Computed properties of InBi2Te4 (R3m)

This crystal was modelled from InBi2Te4 (R-3m) by rearranging the In and Bi atoms into a pattern of space group R3m.

How was it computed?
We optimised the atoms and lattice with plane-wave r2SCAN+D3(BJ) in VASP, keeping the symmetry. For comparison we relaxed it with rev-vdW-DF2 (VASP).

Computing times, on virtual CPUs of a shared Intel Xeon server
Method | k-points | One run
r2SCAN+D3(BJ) (VASP) | 8×8×8 | 7.5 min on 16 CPUs
rev-vdW-DF2 (VASP) | 8×8×8 | 5.5 min on 16 CPUs
One run is the wall time to compute the 14-atom cell from scratch, at fixed geometry with those k-points, plus any analysis of its bands, orbitals and charges, which differs between methods.

The density of states is a broadened average over interpolated bands, and can be 20% or more from the value at the Fermi level itself.

What does the calculation predict?
Property | r2SCAN+D3(BJ) | rev-vdW-DF2
Formation energy (eV/atom) | −0.272 | −0.218
Volume per atom (Å³) | 33.32 | 33.50
Density of states within 0.4 eV of E_F (states/eV per atom) | 0.32 | 0.34

It has no band gap in r2SCAN+D3(BJ), and the states at the Fermi level are mainly Te p and Bi p.

What is known of its stability?
In r2SCAN+D3(BJ) another ordering, of space group R-3m, lies 11 meV/atom lower.

Where are the atoms?
The crystal is trigonal (R3m). Its primitive cell in POSCAR format:
InBi2Te4
1.0
-4.3619 0 0
2.181 -3.7775 0
0 2.5184 28.3098
In Bi Te
2 4 8
Direct
0.9995 0.9991 0.9986
0.2155 0.431 0.6466
0.5017 0.0033 0.505
0.7118 0.4236 0.1353
0.7865 0.5729 0.3594
0.2872 0.5744 0.8617
0.0657 0.1314 0.197
0.5655 0.1311 0.6966
0.4327 0.8654 0.2981
0.9335 0.8671 0.8006
0.1445 0.2889 0.4334
0.6454 0.2908 0.9362
0.3542 0.7084 0.0626
0.8563 0.7126 0.5689